Ti2CoAl (P4/mmm)

Ti2CoAl was derived from Ti2CuAl (P4/mmm; itself made from TiAl by substitution) by replacing Cu by Co.

How was it computed?
PBEsol: plane-wave DFT (Quantum ESPRESSO), gave the structure
MACE-MPA-0: machine-learned potential, relaxed for itself

Computing times, on virtual CPUs of a shared server
Method | k-points | One run
PBEsol (Quantum ESPRESSO) | 10×10×9 | 3.9 min on 1 CPU
MACE-MPA-0 | n/a | under 1 s on 1 CPU
One run is the wall time to compute the 4-atom cell from scratch, at fixed geometry with those k-points, plus any analysis of its bands, orbitals and charges, which differs between methods.

The density of states is a broadened average over interpolated bands, and can be 20% or more from the value at the Fermi level itself. The properties listed below are for a state with no moment on Co. The Fermi velocity is from interpolated bands, which at times puts it 10 to 20% too low.

What does the calculation predict?
Property | PBEsol | MACE-MPA-0
Formation energy (eV/atom) | −0.300 | −0.302
Volume per atom (Å³) | 14.03 | 14.42
Bulk modulus (GPa) | n/a | 138
Density of states at E_F (states/eV per atom) | 1.21 | n/a
Mean Fermi velocity (10⁵ m/s) | 2.5 | n/a

It has no band gap in PBEsol, and the states at the Fermi level are mainly Ti d and Co d. The force field EAM disagrees on the volume per atom, giving 15.70 Å³.

What is known of its stability?
At 0 K, MACE-MPA-0 finds it unstable, with imaginary vibration in a supercell of 64 atoms (down to 107i cm⁻¹).

Where are the atoms?
{"space_group": "P4/mmm (No. 123)", "abc_angstrom": [3.989, 3.989, 3.526], "angles": [90, 90, 90], "sites": [["Al", "1c", 0.5, 0.5, 0], ["Ti", "2e", 0, 0.5, 0.5], ["Co", "1a", 0, 0, 0]]}